Relaxed structures: Cu5Zn2Al

In Cu5Zn2Al, every Zn atom was replaced by Cd, Au or Hg. Each began in the structure of Cu5Zn2Al, and the atoms and the lattice relaxed within its symmetry.

Cu5Zn2Al (I4/mmm), relaxed in PBEsol (our DFT code):
{"group": "I4/mmm", "cell": {"a": 3.717, "c": 14.049}, "sites": [["Al", "2b", 0, 0, 0.5], ["Cu", "2a", 0, 0, 0], ["Cu", "8g", 0, 0.5, 0.1241], ["Zn", "4e", 0, 0, 0.2485]]}

Cu5Zn2Al (I4/mmm), relaxed in vdW-DF3-opt2 (Quantum ESPRESSO):
{"group": "I4/mmm", "cell": {"a": 3.733, "c": 14.108}, "sites": [["Al", "2b", 0, 0, 0.5], ["Cu", "2a", 0, 0, 0], ["Cu", "8g", 0, 0.5, 0.1238], ["Zn", "4e", 0, 0, 0.2485]]}

Cu5Zn2Al (I4/mmm), relaxed in LDA (VASP):
{"group": "I4/mmm", "cell": {"a": 3.679, "c": 13.912}, "sites": [["Al", "2b", 0, 0, 0.5], ["Cu", "2a", 0, 0, 0], ["Cu", "8g", 0, 0.5, 0.1242], ["Zn", "4e", 0, 0, 0.2485]]}

Cu5Zn2Al (I4/mmm), relaxed in r2SCAN+SOC (our DFT code):
{"group": "I4/mmm", "cell": {"a": 3.733, "c": 14.066}, "sites": [["Al", "2b", 0, 0, 0.5], ["Cu", "2a", 0, 0, 0], ["Cu", "8g", 0, 0.5, 0.1239], ["Zn", "4e", 0, 0, 0.2485]]}

Cu5Zn2Al (I4/mmm), relaxed in HSE06 (our DFT code):
{"group": "I4/mmm", "cell": {"a": 3.785, "c": 14.238}, "sites": [["Al", "2b", 0, 0, 0.5], ["Cu", "2a", 0, 0, 0], ["Cu", "8g", 0, 0.5, 0.1234], ["Zn", "4e", 0, 0, 0.2487]]}

Cu5Zn2Al (I4/mmm), relaxed in vdW-DF2 (SIESTA):
{"group": "I4/mmm", "cell": {"a": 3.922, "c": 14.026}, "sites": [["Al", "2b", 0, 0, 0.5], ["Cu", "2a", 0, 0, 0], ["Cu", "8g", 0, 0.5, 0.1235], ["Zn", "4e", 0, 0, 0.2488]]}

Cu5Cd2Al (I4/mmm), relaxed in PBEsol (our DFT code):
{"group": "I4/mmm", "cell": {"a": 4.13, "c": 12.821}, "sites": [["Al", "2b", 0, 0, 0.5], ["Cd", "4e", 0, 0, 0.2469], ["Cu", "2a", 0, 0, 0], ["Cu", "8g", 0, 0.5, 0.1082]]}

Cu5Cd2Al (I4/mmm), relaxed in vdW-DF3-opt2 (Quantum ESPRESSO):
{"group": "I4/mmm", "cell": {"a": 4.159, "c": 12.903}, "sites": [["Al", "2b", 0, 0, 0.5], ["Cd", "4e", 0, 0, 0.2468], ["Cu", "2a", 0, 0, 0], ["Cu", "8g", 0, 0.5, 0.1074]]}

Cu5Cd2Al (I4/mmm), relaxed in r2SCAN+SOC (our DFT code):
{"group": "I4/mmm", "cell": {"a": 4.153, "c": 12.875}, "sites": [["Al", "2b", 0, 0, 0.5], ["Cd", "4e", 0, 0, 0.2472], ["Cu", "2a", 0, 0, 0], ["Cu", "8g", 0, 0.5, 0.1074]]}

Cu5Au2Al (I4/mmm), unstable to distortion according to a learned potential, relaxed in PBEsol (our DFT code):
{"group": "I4/mmm", "cell": {"a": 4.292, "c": 11.408}, "sites": [["Al", "2b", 0, 0, 0.5], ["Au", "4e", 0, 0, 0.2506], ["Cu", "2a", 0, 0, 0], ["Cu", "8g", 0, 0.5, 0.1134]]}

Cu5Au2Al (I4/mmm), unstable to distortion according to a learned potential, relaxed in vdW-DF3-opt2 (Quantum ESPRESSO):
{"group": "I4/mmm", "cell": {"a": 4.318, "c": 11.472}, "sites": [["Al", "2b", 0, 0, 0.5], ["Au", "4e", 0, 0, 0.2508], ["Cu", "2a", 0, 0, 0], ["Cu", "8g", 0, 0.5, 0.1126]]}

Cu5Au2Al (I4/mmm), unstable to distortion according to a learned potential, relaxed in r2SCAN+SOC (our DFT code):
{"group": "I4/mmm", "cell": {"a": 4.307, "c": 11.459}, "sites": [["Al", "2b", 0, 0, 0.5], ["Au", "4e", 0, 0, 0.2512], ["Cu", "2a", 0, 0, 0], ["Cu", "8g", 0, 0.5, 0.1133]]}

Cu5Hg2Al (I4/mmm), unstable to distortion according to a learned potential, relaxed in PBEsol (our DFT code):
{"group": "I4/mmm", "cell": {"a": 4.208, "c": 12.546}, "sites": [["Al", "2b", 0, 0, 0.5], ["Cu", "2a", 0, 0, 0], ["Cu", "8g", 0, 0.5, 0.1069], ["Hg", "4e", 0, 0, 0.247]]}

Cu5Hg2Al (I4/mmm), unstable to distortion according to a learned potential, relaxed in vdW-DF3-opt2 (Quantum ESPRESSO):
{"group": "I4/mmm", "cell": {"a": 4.234, "c": 12.685}, "sites": [["Al", "2b", 0, 0, 0.5], ["Cu", "2a", 0, 0, 0], ["Cu", "8g", 0, 0.5, 0.1058], ["Hg", "4e", 0, 0, 0.247]]}

Cu5Hg2Al (I4/mmm), unstable to distortion according to a learned potential, relaxed in LDA (VASP):
{"group": "I4/mmm", "cell": {"a": 4.182, "c": 12.389}, "sites": [["Al", "2b", 0, 0, 0.5], ["Cu", "2a", 0, 0, 0], ["Cu", "8g", 0, 0.5, 0.1063], ["Hg", "4e", 0, 0, 0.247]]}

Cu5Hg2Al (I4/mmm), unstable to distortion according to a learned potential, relaxed in r2SCAN+SOC (our DFT code):
{"group": "I4/mmm", "cell": {"a": 4.227, "c": 12.577}, "sites": [["Al", "2b", 0, 0, 0.5], ["Cu", "2a", 0, 0, 0], ["Cu", "8g", 0, 0.5, 0.1068], ["Hg", "4e", 0, 0, 0.2473]]}

Cu5Hg2Al (I4/mmm), unstable to distortion according to a learned potential, relaxed in HSE06 (our DFT code):
{"group": "I4/mmm", "cell": {"a": 4.293, "c": 12.589}, "sites": [["Al", "2b", 0, 0, 0.5], ["Cu", "2a", 0, 0, 0], ["Cu", "8g", 0, 0.5, 0.1073], ["Hg", "4e", 0, 0, 0.2488]]}

Cu5Hg2Al (I4/mmm), unstable to distortion according to a learned potential, relaxed in vdW-DF2 (SIESTA) (doubtful: it relaxed to a cell whose proportions differ from the given one's by over 8%):
{"group": "I4/mmm", "cell": {"a": 4.5, "c": 12.214}, "sites": [["Al", "2b", 0, 0, 0.5], ["Cu", "2a", 0, 0, 0], ["Cu", "8g", 0, 0.5, 0.1074], ["Hg", "4e", 0, 0, 0.2471]]}

Cu5Au2Al (I4/mmm), held on the lattice of Cu5Zn2Al, relaxed in r2SCAN (our DFT code):
{"group": "I4/mmm", "cell": {"a": 3.735, "c": 14.057}, "sites": [["Al", "2b", 0, 0, 0.5], ["Au", "4e", 0, 0, 0.2484], ["Cu", "2a", 0, 0, 0], ["Cu", "8g", 0, 0.5, 0.1148]]}

Cu5Au2Al (I4/mmm), held on the lattice of Cu5Zn2Al, relaxed in PBEsol (our DFT code):
{"group": "I4/mmm", "cell": {"a": 3.717, "c": 14.05}, "sites": [["Al", "2b", 0, 0, 0.5], ["Au", "4e", 0, 0, 0.2481], ["Cu", "2a", 0, 0, 0], ["Cu", "8g", 0, 0.5, 0.1153]]}

Cu5Au2Al (I4/mmm), held on the lattice of Cu5Zn2Al, relaxed in vdW-DF3-opt2 (Quantum ESPRESSO):
{"group": "I4/mmm", "cell": {"a": 3.733, "c": 14.117}, "sites": [["Al", "2b", 0, 0, 0.5], ["Au", "4e", 0, 0, 0.2479], ["Cu", "2a", 0, 0, 0], ["Cu", "8g", 0, 0.5, 0.1147]]}

Cu5Au2Al (I4/mmm), held on the lattice of Cu5Zn2Al, relaxed in r2SCAN+SOC (our DFT code):
{"group": "I4/mmm", "cell": {"a": 3.734, "c": 14.06}, "sites": [["Al", "2b", 0, 0, 0.5], ["Au", "4e", 0, 0, 0.2484], ["Cu", "2a", 0, 0, 0], ["Cu", "8g", 0, 0.5, 0.1151]]}
